Relaxed structures: TiAuZnGa

One point defect at a time was put into TiAuZnGa: Zn-on-Ga antisite; Au vacancy; Ga-on-Au antisite. The perfect cell has 32 atoms. Its lattice was held, and the atoms relaxed.

TiAuZnGa (Pmmm), relaxed in PBEsol:
{"group": "Pmmm", "cell": {"a": 3.867, "b": 3.896, "c": 4.075}, "sites": [["Au", "1g", 0, 0.5, 0.5], ["Ga", "1f", 0.5, 0.5, 0], ["Ti", "1a", 0, 0, 0], ["Zn", "1d", 0.5, 0, 0.5]]}

TiAuZnGa (Pmmm), relaxed in r2SCAN+SOC:
{"group": "Pmmm", "cell": {"a": 3.897, "b": 3.903, "c": 4.092}, "sites": [["Au", "1g", 0, 0.5, 0.5], ["Ga", "1f", 0.5, 0.5, 0], ["Ti", "1a", 0, 0, 0], ["Zn", "1d", 0.5, 0, 0.5]]}

A neutral Zn-on-Ga antisite in TiAuZnGa (Pmmm), 32-atom cell, relaxed in r2SCAN:
{"group": "Fmmm", "cell": {"a": 8.216, "b": 15.573, "c": 15.635}, "sites": [["Au", "16k", 0.25, 0.1246, 0.25], ["Au", "16o", 0.2469, 0.1245, 0], ["Ga", "4b", 0, 0, 0.5], ["Ga", "8c", 0, 0.25, 0.25], ["Ga", "8h", 0, 0.2495, 0.5], ["Ga", "8i", 0, 0, 0.2504], ["Ti", "16m", 0, 0.1248, 0.3752], ["Ti", "16m", 0, 0.1263, 0.126], ["Zn", "4a", 0, 0, 0], ["Zn", "16j", 0.25, 0.25, 0.1248], ["Zn", "16n", 0.2459, 0, 0.1233]]}

A neutral Zn-on-Ga antisite in TiAuZnGa (Pmmm), 32-atom cell, relaxed in PBEsol:
{"group": "Fmmm", "cell": {"a": 8.149, "b": 15.468, "c": 15.582}, "sites": [["Au", "16k", 0.25, 0.1246, 0.25], ["Au", "16o", 0.247, 0.1244, 0], ["Ga", "4b", 0, 0, 0.5], ["Ga", "8c", 0, 0.25, 0.25], ["Ga", "8h", 0, 0.2495, 0.5], ["Ga", "8i", 0, 0, 0.2503], ["Ti", "16m", 0, 0.1248, 0.3751], ["Ti", "16m", 0, 0.1263, 0.1259], ["Zn", "4a", 0, 0, 0], ["Zn", "16j", 0.25, 0.25, 0.1248], ["Zn", "16n", 0.246, 0, 0.1234]]}

A neutral Au vacancy in TiAuZnGa (Pmmm), 32-atom cell, relaxed in r2SCAN:
{"group": "Fmmm", "cell": {"a": 8.216, "b": 15.573, "c": 15.635}, "sites": [["Au", "4a", 0, 0, 0], ["Au", "8c", 0, 0.25, 0.25], ["Au", "8h", 0, 0.2437, 0], ["Au", "8i", 0, 0, 0.2586], ["Ga", "16k", 0.25, 0.1248, 0.25], ["Ga", "16o", 0.2437, 0.1231, 0.5], ["Ti", "16j", 0.25, 0.25, 0.1244], ["Ti", "16n", 0.2493, 0, 0.1238], ["Zn", "16m", 0, 0.1233, 0.1277], ["Zn", "16m", 0, 0.1249, 0.3792]]}

A neutral Au vacancy in TiAuZnGa (Pmmm), 32-atom cell, relaxed in PBEsol:
{"group": "Fmmm", "cell": {"a": 8.149, "b": 15.468, "c": 15.582}, "sites": [["Au", "4a", 0, 0, 0], ["Au", "8c", 0, 0.25, 0.25], ["Au", "8h", 0, 0.2436, 0], ["Au", "8i", 0, 0, 0.2571], ["Ga", "16k", 0.25, 0.1248, 0.25], ["Ga", "16o", 0.2431, 0.1231, 0.5], ["Ti", "16j", 0.25, 0.25, 0.1244], ["Ti", "16n", 0.2499, 0, 0.1238], ["Zn", "16m", 0, 0.1234, 0.1274], ["Zn", "16m", 0, 0.1247, 0.3791]]}

A neutral Ga-on-Au antisite in TiAuZnGa (Pmmm), 32-atom cell, relaxed in r2SCAN:
{"group": "Fmmm", "cell": {"a": 8.216, "b": 15.573, "c": 15.635}, "sites": [["Au", "4a", 0, 0, 0], ["Au", "8c", 0, 0.25, 0.25], ["Au", "8h", 0, 0.2494, 0], ["Au", "8i", 0, 0, 0.2472], ["Ga", "4b", 0, 0, 0.5], ["Ga", "16k", 0.25, 0.1233, 0.25], ["Ga", "16o", 0.2487, 0.1268, 0], ["Ti", "16j", 0.25, 0.25, 0.1257], ["Ti", "16n", 0.2398, 0, 0.3789], ["Zn", "16m", 0, 0.1236, 0.1251], ["Zn", "16m", 0, 0.1263, 0.3736]]}

A neutral Ga-on-Au antisite in TiAuZnGa (Pmmm), 32-atom cell, relaxed in PBEsol:
{"group": "Fmmm", "cell": {"a": 8.149, "b": 15.468, "c": 15.582}, "sites": [["Au", "4a", 0, 0, 0], ["Au", "8c", 0, 0.25, 0.25], ["Au", "8h", 0, 0.2497, 0], ["Au", "8i", 0, 0, 0.2473], ["Ga", "4b", 0, 0, 0.5], ["Ga", "16k", 0.25, 0.1232, 0.25], ["Ga", "16o", 0.2483, 0.1268, 0], ["Ti", "16j", 0.25, 0.25, 0.1258], ["Ti", "16n", 0.2402, 0, 0.3789], ["Zn", "16m", 0, 0.1237, 0.1251], ["Zn", "16m", 0, 0.1263, 0.3737]]}

A neutral Ga-on-Au antisite in TiAuZnGa (Pmmm), 32-atom cell, relaxed in r2SCAN+SOC:
{"group": "Fmmm", "cell": {"a": 8.184, "b": 15.59, "c": 15.612}, "sites": [["Au", "4a", 0, 0, 0], ["Au", "8c", 0, 0.25, 0.25], ["Au", "8h", 0, 0.2494, 0], ["Au", "8i", 0, 0, 0.2476], ["Ga", "4b", 0, 0, 0.5], ["Ga", "16k", 0.25, 0.1233, 0.25], ["Ga", "16o", 0.2483, 0.1268, 0], ["Ti", "16j", 0.25, 0.25, 0.1257], ["Ti", "16n", 0.2404, 0, 0.3787], ["Zn", "16m", 0, 0.1235, 0.1253], ["Zn", "16m", 0, 0.1264, 0.3736]]}
